Relaxed structures: PbTiO3

In PbTiO3, a fraction x of the Pb atoms was replaced by Ba. Every composition used one cell of 10 atoms with 2 of these sites, and the atoms and the lattice relaxed.

BaPbTi2O6 (I4mm), relaxed in PBEsol (VASP):
{"group": "I4mm", "cell": {"a": 5.556, "c": 8.222}, "sites": [["Ba", "2a", 0, 0, 0.0272], ["O", "4b", 0, 0.5, 0.0047], ["O", "8c", 0.2451, 0.2451, 0.7567], ["Pb", "2a", 0, 0, 0.5562], ["Ti", "4b", 0, 0.5, 0.2853]]}
